Relaxed structures: Hf2CoNi3Si4

One point defect at a time was put into Hf2CoNi3Si4: Hf vacancy; Ni-on-Hf antisite. The perfect cell has 40 atoms. Its lattice was held, and the atoms relaxed.

Hf2CoNi3Si4 (P-4m2), spin-polarized, relaxed in r2SCAN:
{"group": "P-4m2", "cell": {"a": 3.729, "c": 9.588}, "sites": [["Co", "1c", 0.5, 0.5, 0.5], ["Hf", "2g", 0, 0.5, 0.2525], ["Ni", "1a", 0, 0, 0], ["Ni", "1b", 0.5, 0.5, 0], ["Ni", "1d", 0, 0, 0.5], ["Si", "2g", 0, 0.5, 0.6296], ["Si", "2g", 0, 0.5, 0.87]]}

A neutral Hf vacancy in Hf2CoNi3Si4 (P-4m2), 40-atom cell, spin-polarized, relaxed in r2SCAN:
39
Lattice="0 7.4576 0 -7.4576 0 0 3.7288 3.7288 9.588" pbc="T T T"
Ni -1.864 1.844 0.031
Ni -7.44 3.729 0.022
Ni -3.746 3.729 0.022
Ni -1.864 5.614 0.031
Si -1.864 3.729 1.247
Si -5.593 7.458 1.24
Si -5.593 3.729 1.252
Si -1.864 7.458 1.257
Hf -3.724 1.865 2.42
Hf -0.005 1.865 2.42
Hf -3.724 5.593 2.42
Hf -0.005 5.593 2.42
Si -5.593 3.729 3.552
Si -1.864 3.729 3.563
Si -5.593 7.458 3.554
Si -1.864 7.458 3.556
Co -5.593 1.885 4.761
Ni -3.727 3.729 4.807
Ni -0.002 3.729 4.807
Co -5.593 5.573 4.761
Co -1.864 5.593 4.816
Ni -3.715 7.458 4.77
Ni -0.013 7.458 4.77
Co -1.864 9.322 4.816
Si -3.764 5.621 6.039
Si 0.035 5.621 6.039
Si -3.764 9.294 6.039
Si 0.035 9.294 6.039
Hf -1.864 3.729 7.145
Hf 1.864 3.729 7.155
Hf -1.864 7.458 7.166
Si -3.757 5.618 8.338
Si 0.028 5.618 8.338
Si -3.757 9.297 8.338
Si 0.028 9.297 8.338
Ni -3.73 3.729 9.573
Ni 0.001 3.729 9.573
Ni -1.864 5.595 9.574
Ni -1.864 9.32 9.574

A neutral Hf vacancy in Hf2CoNi3Si4 (P-4m2), 40-atom cell, spin-polarized, relaxed in PBEsol:
39
Lattice="0 7.4026 0 -7.4026 0 0 3.7013 3.7013 9.6179" pbc="T T T"
Ni -1.851 1.828 0.026
Ni -7.383 3.701 0.023
Ni -3.721 3.701 0.023
Ni -1.851 5.575 0.026
Si -5.552 3.701 1.265
Si -1.851 3.701 1.254
Si -5.552 7.403 1.256
Si -1.851 7.403 1.269
Hf -3.696 1.851 2.415
Hf -0.005 1.851 2.415
Hf -3.696 5.551 2.415
Hf -0.005 5.551 2.415
Si -5.552 3.701 3.551
Si -1.851 3.701 3.554
Si -5.552 7.403 3.556
Si -1.851 7.403 3.554
Co -5.552 1.873 4.778
Ni -3.693 3.701 4.826
Ni -0.008 3.701 4.826
Co -5.552 5.529 4.778
Co -1.851 5.546 4.83
Ni -3.684 7.403 4.788
Ni -0.017 7.403 4.788
Co -1.851 9.26 4.83
Si -3.737 5.582 6.069
Si 0.035 5.582 6.069
Si -3.737 9.223 6.069
Si 0.035 9.223 6.069
Hf -1.851 3.701 7.188
Hf 1.851 3.701 7.194
Hf -1.851 7.403 7.201
Si -3.729 5.58 8.356
Si 0.028 5.58 8.356
Si -3.729 9.225 8.356
Si 0.028 9.225 8.356
Ni -3.7 3.701 9.604
Ni -0.002 3.701 9.604
Ni -1.851 5.551 9.604
Ni -1.851 9.255 9.604

A neutral Ni-on-Hf antisite in Hf2CoNi3Si4 (P-4m2), 40-atom cell, spin-polarized, relaxed in r2SCAN:
40
Lattice="0 7.4576 0 -7.4576 0 0 3.7288 3.7288 9.588" pbc="T T T"
Ni -1.897 1.856 0.017
Ni -3.787 3.732 0.032
Ni -0.032 3.732 0.029
Ni -1.897 5.607 0.017
Ni -0.041 7.46 0.026
Si -5.616 7.46 1.248
Si -5.639 3.732 1.263
Si -1.904 3.732 1.259
Si -1.911 7.46 1.257
Hf -3.759 1.87 2.418
Hf -0.036 1.869 2.43
Hf -3.759 5.593 2.418
Hf -0.036 5.594 2.43
Si -5.635 3.732 3.57
Si -1.887 3.732 3.563
Si -5.63 7.46 3.552
Si -1.901 7.46 3.556
Co 1.838 1.871 4.797
Ni -3.76 3.732 4.785
Ni -0.034 3.732 4.825
Co -1.888 5.596 4.809
Co 1.838 5.592 4.797
Ni -3.753 7.46 4.768
Ni -0.048 7.46 4.774
Co -1.888 9.324 4.809
Si -3.753 5.599 6.034
Si -0.007 5.62 6.046
Si -3.753 9.322 6.034
Si -0.007 9.3 6.046
Hf -1.933 3.732 7.165
Hf 1.837 3.732 7.161
Hf -1.833 7.46 7.172
Ni 2.788 7.46 7.18
Si -0.011 5.62 8.341
Si -0.011 9.301 8.341
Si -3.76 5.598 8.354
Si -3.76 9.322 8.354
Ni -0.033 3.732 9.564
Ni -1.889 5.598 9.586
Ni -1.889 9.323 9.586

A neutral Ni-on-Hf antisite in Hf2CoNi3Si4 (P-4m2), 40-atom cell, spin-polarized, relaxed in PBEsol:
40
Lattice="0 7.4026 0 -7.4026 0 0 3.7013 3.7013 9.6179" pbc="T T T"
Ni -1.881 1.842 0.008
Ni -3.757 3.704 0.035
Ni -0.025 3.704 0.02
Ni -1.881 5.567 0.008
Ni -0.034 7.405 0.027
Si -5.599 3.704 1.275
Si -1.883 3.704 1.267
Si -5.571 7.405 1.264
Si -1.895 7.405 1.27
Hf -3.727 1.856 2.411
Hf -0.035 1.853 2.428
Hf -3.727 5.553 2.411
Hf -0.035 5.556 2.428
Si -5.589 3.704 3.567
Si -1.869 3.704 3.557
Si -5.586 7.405 3.557
Si -1.892 7.405 3.56
Co -1.869 1.863 4.829
Co 1.822 1.864 4.812
Ni -3.723 3.704 4.804
Ni -0.031 3.704 4.845
Co -1.869 5.546 4.829
Co 1.822 5.544 4.812
Ni -3.725 7.405 4.79
Ni -0.052 7.405 4.789
Si -3.731 5.563 6.064
Si -0.001 5.586 6.075
Si -3.731 9.247 6.064
Si -0.001 9.225 6.075
Hf -1.914 3.704 7.199
Hf 1.823 3.704 7.196
Hf -1.831 7.405 7.206
Ni 2.685 7.405 7.221
Si -3.729 5.555 8.371
Si -0.007 5.585 8.358
Si -0.007 9.226 8.358
Si -3.729 9.255 8.371
Ni -0.031 3.704 9.592
Ni -1.871 5.554 9.616
Ni -1.871 9.257 9.616
